Relaxed structures: NbMo2

The outermost plane of Mo on both faces of a (10-10) film of NbMo2 was replaced by Ta, W or Re. The film has 9 atoms in its cell. They relaxed, at the in-plane lattice that an earlier step gave it.

A (10-10) film of NbMo2, about 12 Å thick ({211} on the underlying cubic axes), relaxed in PBEsol (Quantum ESPRESSO):
9
Lattice="2.7682 0 0 0 4.4681 0 0 0 23.3184" pbc="T T F"
Mo 2.344 0 6.696
Nb 1.384 2.234 7.738
Mo 0.407 0 9.064
Mo 2.305 2.234 10.357
Nb 1.384 0 11.659
Mo 0.463 2.234 12.962
Mo 2.361 0 14.254
Nb 1.385 2.234 15.581
Mo 0.424 0 16.623

A (10-10) film of NbMo2, about 12 Å thick ({211} on the underlying cubic axes), relaxed in LDA (SIESTA):
9
Lattice="2.7682 0 0 0 4.4681 0 0 0 23.3184" pbc="T T F"
Mo 2.347 0 6.739
Nb 1.398 2.234 7.77
Mo 0.412 0 9.091
Mo 2.306 2.234 10.366
Nb 1.384 0 11.659
Mo 0.463 2.234 12.952
Mo 2.356 0 14.228
Nb 1.371 2.234 15.549
Mo 0.422 0 16.579

A (10-10) film of NbMo2, about 12 Å thick ({211} on the underlying cubic axes), with Ta for the outermost Mo, relaxed in PBEsol (Quantum ESPRESSO):
9
Lattice="2.7682 0 0 0 4.4681 0 0 0 22.9185" pbc="T T F"
Ta 2.481 0 6.381
Nb 1.344 2.234 7.553
Mo 0.473 0 8.877
Mo 2.328 2.234 10.18
Nb 1.384 0 11.459
Mo 0.44 2.234 12.738
Mo 2.295 0 14.041
Nb 1.424 2.234 15.366
Ta 0.287 0 16.537

A (10-10) film of NbMo2, about 12 Å thick ({211} on the underlying cubic axes), with Ta for the outermost Mo, relaxed in LDA (SIESTA):
9
Lattice="2.7682 0 0 0 4.4681 0 0 0 22.9185" pbc="T T F"
Ta 2.473 0 6.448
Nb 1.365 2.234 7.585
Mo 0.476 0 8.9
Mo 2.328 2.234 10.19
Nb 1.384 0 11.459
Mo 0.44 2.234 12.729
Mo 2.292 0 14.018
Nb 1.404 2.234 15.333
Ta 0.295 0 16.471

A (10-10) film of NbMo2, about 12 Å thick ({211} on the underlying cubic axes), with W for the outermost Mo, relaxed in PBEsol (Quantum ESPRESSO):
9
Lattice="2.7682 0 0 0 4.4681 0 0 0 22.9185" pbc="T T F"
W 2.372 0 6.476
Nb 1.361 2.234 7.528
Mo 0.414 0 8.858
Mo 2.307 2.234 10.165
Nb 1.384 0 11.459
Mo 0.461 2.234 12.754
Mo 2.354 0 14.061
Nb 1.407 2.234 15.391
W 0.396 0 16.442

A (10-10) film of NbMo2, about 12 Å thick ({211} on the underlying cubic axes), with W for the outermost Mo, relaxed in LDA (SIESTA):
9
Lattice="2.7682 0 0 0 4.4681 0 0 0 22.9185" pbc="T T F"
W 2.372 0 6.528
Nb 1.38 2.234 7.559
Mo 0.418 0 8.886
Mo 2.307 2.234 10.173
Nb 1.384 0 11.459
Mo 0.461 2.234 12.745
Mo 2.35 0 14.032
Nb 1.388 2.234 15.36
W 0.396 0 16.39

A (10-10) film of NbMo2, about 12 Å thick ({211} on the underlying cubic axes), with Re for the outermost Mo, relaxed in PBEsol (Quantum ESPRESSO):
9
Lattice="2.7682 0 0 0 4.4681 0 0 0 22.9185" pbc="T T F"
Re 2.323 0 6.524
Nb 1.364 2.234 7.499
Mo 0.38 0 8.855
Mo 2.281 2.234 10.14
Nb 1.384 0 11.459
Mo 0.487 2.234 12.779
Mo 2.389 0 14.063
Nb 1.404 2.234 15.419
Re 0.445 0 16.394

A (10-10) film of NbMo2, about 12 Å thick ({211} on the underlying cubic axes), with Re for the outermost Mo, relaxed in LDA (SIESTA):
9
Lattice="2.7682 0 0 0 4.4681 0 0 0 22.9185" pbc="T T F"
Re 2.328 0 6.575
Nb 1.382 2.234 7.529
Mo 0.387 0 8.888
Mo 2.284 2.234 10.149
Nb 1.384 0 11.459
Mo 0.484 2.234 12.769
Mo 2.382 0 14.031
Nb 1.387 2.234 15.389
Re 0.44 0 16.343
